Relaxed structures: Ti2GaC

The amount of B in Ti2GaC was varied, by putting it in place of one C atom in cells of 32 and 16 atoms. In each cell the atoms and the lattice relaxed.

B substituting for C in Ti2GaC (P63/mmc), 12.5% B, relaxed in PBEsol (VASP):
{"group": "P-3m1", "cell": {"a": 6.111, "c": 13.327}, "sites": [["B", "1b", 0, 0, 0.5], ["C", "1a", 0, 0, 0], ["C", "3e", 0, 0.5, 0], ["C", "3f", 0, 0.5, 0.5], ["Ga", "2d", "1/3", "2/3", 0.2481], ["Ga", "6i", 0.1682, 0.3363, 0.7504], ["Ti", "2d", "1/3", "2/3", 0.5849], ["Ti", "2d", "1/3", "2/3", 0.9153], ["Ti", "6i", 0.1665, 0.3331, 0.0853], ["Ti", "6i", 0.17, 0.3401, 0.4129]]}

B substituting for C in Ti2GaC (P63/mmc), 25% B, relaxed in PBEsol (VASP):
16
Lattice="3.0633 0 0 -1.5317 2.6529 0 0 0 26.7476" pbc="T T T"
Ti 0 1.769 1.075
Ga 1.532 0.884 3.259
Ti 0 1.769 5.458
B 0 0 6.687
Ti 1.532 0.884 7.916
Ga 0 1.769 10.115
Ti 1.532 0.884 12.299
C 0 0 13.434
Ti 0 1.769 14.566
Ga 1.532 0.884 16.748
Ti 0 1.769 18.929
C 0 0 20.061
Ti 1.532 0.884 21.192
Ga 0 1.769 23.374
Ti 1.532 0.884 25.556
C 0 0 26.688
